Relaxed structures: WSiC2

In WSiC2, every Si atom was replaced by Ge or Zr. Each began in the structure of WSiC2, and the atoms and the lattice relaxed within its symmetry.

WGeC2 (P3m1), held on the lattice of WSiC2, relaxed in PBEsol (GPAW):
{"group": "P3m1", "cell": {"a": 3.092, "c": 22.156}, "sites": [["C", "1a", 0, 0, 0.0003], ["C", "1a", 0, 0, 0.2521], ["C", "1a", 0, 0, 0.4864], ["C", "1a", 0, 0, 0.7501], ["C", "1b", "1/3", "2/3", 0.3697], ["C", "1b", "1/3", "2/3", 0.8703], ["C", "1c", "2/3", "1/3", 0.1321], ["C", "1c", "2/3", "1/3", 0.618], ["Ge", "1a", 0, 0, 0.1644], ["Ge", "1a", 0, 0, 0.3996], ["Ge", "1b", "1/3", "2/3", 0.2822], ["Ge", "1b", "1/3", "2/3", 0.781], ["W", "1a", 0, 0, 0.6587], ["W", "1a", 0, 0, 0.9115], ["W", "1c", "2/3", "1/3", 0.0406], ["W", "1c", "2/3", "1/3", 0.5309]]}
